Relaxed structures: Ga2AlInO6

One point defect at a time was put into Ga2AlInO6: In vacancy; Ga-on-In antisite. The perfect cell has 40 atoms. Its lattice was held, and the atoms relaxed.

A neutral Ga-on-In antisite in Ga2AlInO6 (R3), 40-atom cell, relaxed in PBE (VASP):
{"group": "R3", "cell": {"a": 10.265, "c": 13.82}, "sites": [["Al", "3a", 0, 0, 0.6502], ["Al", "9b", 0.0006, 0.499, 0.6509], ["Ga", "3a", 0, 0, 0.1416], ["Ga", "3a", 0, 0, 0.3499], ["Ga", "3a", 0, 0, 0.8608], ["Ga", "9b", 0.0046, 0.5034, 0.8607], ["Ga", "9b", 0.1682, 0.8307, 0.6874], ["In", "9b", 0.0006, 0.4997, 0.1394], ["O", "9b", 0.0061, 0.1709, 0.5859], ["O", "9b", 0.0112, 0.6712, 0.5888], ["O", "9b", 0.0113, 0.3627, 0.7437], ["O", "9b", 0.0142, 0.8632, 0.7453], ["O", "9b", 0.0166, 0.8333, 0.083], ["O", "9b", 0.1583, 0.0063, 0.2501], ["O", "9b", 0.1622, 0.4911, 0.5862], ["O", "9b", 0.1775, 0.6979, 0.0778]]}
